Relaxed structures: SiGe

In SiGe, every Si atom was replaced by V, Hf or Pb. Each began in the structure of SiGe, and the atoms and the lattice relaxed within its symmetry.

SiGe (P-3m1), relaxed in PBEsol (GPAW):
{"group": "P-3m1", "cell": {"a": 3.911, "c": 6.466}, "sites": [["Ge", "2d", "1/3", "2/3", 0.068], ["Si", "2d", "1/3", "2/3", 0.4419]]}

SiGe (P-3m1), relaxed in LDA (SIESTA):
{"group": "P-3m1", "cell": {"a": 3.9, "c": 6.439}, "sites": [["Ge", "2d", "1/3", "2/3", 0.0683], ["Si", "2d", "1/3", "2/3", 0.4421]]}

HfGe (P-3m1), relaxed in PBE (VASP):
{"group": "P-3m1", "cell": {"a": 3.522, "c": 7.624}, "sites": [["Ge", "2d", "1/3", "2/3", 0.9087], ["Hf", "2d", "1/3", "2/3", 0.3444]]}

HfGe (P-3m1), relaxed in PBEsol (GPAW):
{"group": "P-3m1", "cell": {"a": 3.478, "c": 7.567}, "sites": [["Ge", "2d", "1/3", "2/3", 0.9078], ["Hf", "2d", "1/3", "2/3", 0.3446]]}

HfGe (P-3m1), relaxed in LDA (SIESTA):
{"group": "P-3m1", "cell": {"a": 3.432, "c": 7.535}, "sites": [["Ge", "2d", "1/3", "2/3", 0.9053], ["Hf", "2d", "1/3", "2/3", 0.3471]]}

PbGe (P-3m1), unstable to distortion according to a learned potential, relaxed in PBE (VASP):
{"group": "P-3m1", "cell": {"a": 3.892, "c": 9.371}, "sites": [["Ge", "2d", "1/3", "2/3", 0.0492], ["Pb", "2d", "1/3", "2/3", 0.3607]]}
